Relaxed structures: In5GaP6

In In5GaP6, a fraction x of the P atoms was replaced by As. Every composition used one cell of 12 atoms with 6 of these sites, and the atoms and the lattice relaxed.

In5GaAs6 (Pm), relaxed in LDA (VASP):
{"group": "Pm", "cell": {"a": 7.311, "b": 4.216, "c": 10.339, "beta": 90.05}, "sites": [["As", "1a", 0.3319, 0, 0.584], ["As", "1a", 0.669, 0, 0.9115], ["As", "1a", 0.986, 0, 0.2599], ["As", "1b", 0.1652, 0.5, 0.9208], ["As", "1b", 0.5148, 0.5, 0.253], ["As", "1b", 0.8343, 0.5, 0.5698], ["Ga", "1b", 0.833, 0.5, 0.3334], ["In", "1a", 0.3329, 0, 0.3326], ["In", "1a", 0.6693, 0, 0.6597], ["In", "1a", 0.997, 0, 0.0072], ["In", "1b", 0.1632, 0.5, 0.668], ["In", "1b", 0.5034, 0.5, 0]]}
